As3PTe6 (Pm)

This crystal was derived from As2Te3 (R-3m) by replacing 25% of the As by P in an ordered pattern.

How was it computed?
r2SCAN+D3(BJ): meta-GGA DFT (our DFT code), gave the structure
HSE06+D3(BJ): hybrid DFT (our DFT code), relaxed for itself
rVV10: plane-wave DFT (our DFT code), relaxed for itself

Computing times, on virtual CPUs of a shared AMD EPYC server
Method | k-points | One run
r2SCAN+D3(BJ) (our DFT code) | 6×4×3 | 2.5 min on 1 CPU
r2SCAN+D3(BJ) (VASP) | 6×4×3 | not given
rVV10 (our DFT code) | 6×4×3 | 85 s on 1 CPU
rSCAN (GPAW) | 6×4×3 | not given
HSE12s (VASP) | 3×2×2 | not given
HSE06+D3(BJ) (our DFT code) | 4×3×2 | 73 s on 2 CPUs
One run is the wall time to compute the 10-atom cell from scratch, at fixed geometry with those k-points, plus any analysis of its bands, orbitals and charges, which differs between methods. Semilocal runs correct the energies, forces and stresses of HSE06+D3(BJ) (our DFT code) for a coarse k-mesh, and a single run's time leaves them out.

Spin-orbit coupling is left out of the properties listed below, though the crystal holds Te. The formation energy's elemental references include orthorhombic P. HSE06+D3(BJ) (our DFT code): In tests on layered crystals, this functional made a layer's own lattice about 1% too small, and put the layers about 3% too close. The HSE06+D3(BJ) k-mesh is coarse, which can put its gap about 0.1 eV off.

Where are the atoms?
Monoclinic, Pm (No. 6), with a = 7.000 Å, b = 4.002 Å, c = 10.241 Å, β = 102.0°
P 1b (0.087, 1/2, 0.7867)
As 1a (0.629, 0, 0.8350), 1b (0.872, 1/2, 0.1615), 1a (0.407, 0, 0.2125)
Te 1a (0.001, 0, 0.9904), 1b (0.500, 1/2, 0.0037), 1a (0.779, 0, 0.3406), 1b (0.275, 1/2, 0.3557), 1a (0.216, 0, 0.6548), 1b (0.733, 1/2, 0.6590)

What is known of its stability?
At 0 K, r2SCAN+D3(BJ) finds no imaginary vibration at the zone centre. In r2SCAN+D3(BJ) it is unstable against its elements.

What does the calculation predict?
Property | Method and value
Band gap (eV) | r2SCAN+D3(BJ) gives 0.13, HSE06+D3(BJ) gives 0.20, rVV10 gives 0.00
Formation energy (eV/atom) | r2SCAN+D3(BJ) gives 0.056, HSE06+D3(BJ) gives 0.047, rVV10 gives 0.045
Volume per atom (Å³) | r2SCAN+D3(BJ) gives 28.06, HSE06+D3(BJ) gives 25.62, rVV10 gives 29.59
Bulk modulus (GPa) | rVV10 gives 31

The r2SCAN+D3(BJ) gap is so narrow that the bands may be crossed or inverted.